Relaxed structures: WMoRu6

One point defect at a time was put into strained WMoRu6: Ru vacancy (site 1 of 4); Ru-on-W antisite. The perfect cell has 32 atoms. Its lattice was held, and the atoms relaxed.

WMoRu6 (Amm2), under -4.5% of biaxial strain in the (11-20) plane, relaxed in PBE:
{"group": "Amm2", "cell": {"a": 4.164, "b": 5.758, "c": 9.095}, "sites": [["Mo", "2b", 0.5, 0, 0.3379], ["Ru", "2a", 0, 0, 0.1644], ["Ru", "2b", 0.5, 0, 0.8364], ["Ru", "4d", 0, 0.2493, 0.9122], ["Ru", "4e", 0.5, 0.2477, 0.0875], ["W", "2a", 0, 0, 0.6619]]}

A neutral Ru vacancy (site 1 of 4) in WMoRu6 (Amm2), under -4.5% of biaxial strain in the (11-20) plane, 32-atom cell, relaxed in PBE:
{"group": "Fmm2", "cell": {"a": 8.329, "b": 11.515, "c": 18.191}, "sites": [["Mo", "4a", 0, 0, 0.0818], ["Mo", "4a", 0, 0, 0.5787], ["Mo", "8c", 0, 0.2369, 0.8288], ["Ru", "4a", 0, 0, 0.8322], ["Ru", "8b", 0.25, 0.25, 0.4176], ["Ru", "8c", 0, 0.1217, 0.7089], ["Ru", "8c", 0, 0.1235, 0.2058], ["Ru", "8c", 0, 0.1236, 0.4503], ["Ru", "8c", 0, 0.1238, 0.9578], ["Ru", "8c", 0, 0.2491, 0.5817], ["Ru", "8d", 0.2488, 0, 0.6675], ["Ru", "16e", 0.233, 0.1173, 0.2973], ["Ru", "16e", 0.2484, 0.1257, 0.5437], ["W", "8b", 0.25, 0.25, 0.169], ["W", "8d", 0.2474, 0, 0.9183]]}

A neutral Ru-on-W antisite in WMoRu6 (Amm2), under -4.5% of biaxial strain in the (11-20) plane, 32-atom cell, relaxed in PBE:
{"group": "Fmm2", "cell": {"a": 8.329, "b": 11.515, "c": 18.191}, "sites": [["Mo", "8b", 0.25, 0.25, 0.0818], ["Mo", "8d", 0.2499, 0, 0.332], ["Ru", "4a", 0, 0, 0.1675], ["Ru", "4a", 0, 0, 0.4179], ["Ru", "4a", 0, 0, 0.918], ["Ru", "8b", 0.25, 0.25, 0.3312], ["Ru", "8c", 0, 0.1238, 0.2929], ["Ru", "8c", 0, 0.1244, 0.0441], ["Ru", "8c", 0, 0.1244, 0.7932], ["Ru", "8c", 0, 0.1249, 0.5438], ["Ru", "8c", 0, 0.2497, 0.1687], ["Ru", "8d", 0.2485, 0, 0.0822], ["Ru", "16e", 0.249, 0.1236, 0.2061], ["Ru", "16e", 0.2496, 0.1247, 0.9567], ["W", "4a", 0, 0, 0.6687], ["W", "8c", 0, 0.2492, 0.4182]]}
